Tetragonal TaRu5CoAl5 from first principles

TaRu5CoAl5 was built from NbRu5NiAl5 (I-4m2; itself made from RuAl by substitution) by replacing Ni by Co, then replacing Nb by Ta.

Structure relaxed by r2SCAN in our DFT code. Also run on that structure: the hybrid HSE06 (our DFT code). Relaxed separately: PBEsol (our DFT code) and the machine-learned potential PET-OMat-S.

Computing times, on virtual CPUs of a shared AMD EPYC server
Method | k-points | One run
r2SCAN (our DFT code) | 7×7×7 | 1.9 min on 1 CPU
r2SCAN (VASP) | 7×7×7 | not given
PBEsol (our DFT code) | 7×7×7 | 57 s on 1 CPU
OFR2 (VASP) | 7×7×7 | not given
rSCAN (VASP) | 7×7×7 | not given
HSE06 (our DFT code) | 7×7×7 | 3.6 min on 8 CPUs
PET-OMat-S | n/a | 1 s on 1 CPU
One run is the wall time to compute the 12-atom cell from scratch, at fixed geometry with those k-points, plus any analysis of its bands, orbitals and charges, which differs between methods.

The properties listed below are for a state with no moment on Co. HSE06 tends to make a metal's bands too wide and its moments too large, so a GGA is often nearer to measurement. The density of states is a broadened average over interpolated bands, and can be 20% or more from the value at the Fermi level itself.

data_TaRu5CoAl5
_symmetry_space_group_name_H-M 'I-4m2'
_symmetry_Int_Tables_number 119
_cell_length_a 4.24
_cell_length_b 4.24
_cell_length_c 17.908
_cell_angle_alpha 90
_cell_angle_beta 90
_cell_angle_gamma 90
loop_
_atom_site_label
_atom_site_fract_x
_atom_site_fract_y
_atom_site_fract_z
Al1 0 0 0
Al2 0 0 0.3292
Al3 0 0 0.1692
Co1 0 0.5 0.25
Ta1 0 0 0.5
Ru1 0.5 0 0.0864
Ru2 0 0.5 0.0879
Ru3 0.5 0 0.25

At 0 K, PBEsol finds no imaginary vibration at the zone centre.

Property | r2SCAN | HSE06 | PBEsol | PET-OMat-S
Formation energy (eV/atom) | −0.727 | n/a | −0.659 | −0.664
Volume per atom (Å³) | 13.41 | n/a | 13.31 | 13.71
Bulk modulus (GPa) | n/a | n/a | n/a | 204
Density of states within 0.4 eV of E_F (states/eV per atom) | 0.52 | 0.32 | 0.59 | n/a
Highest phonon at Γ (cm⁻¹) | n/a | n/a | 372 | 357

It has no band gap in r2SCAN, and the states at the Fermi level are mainly Ru d. It has none in HSE06 either.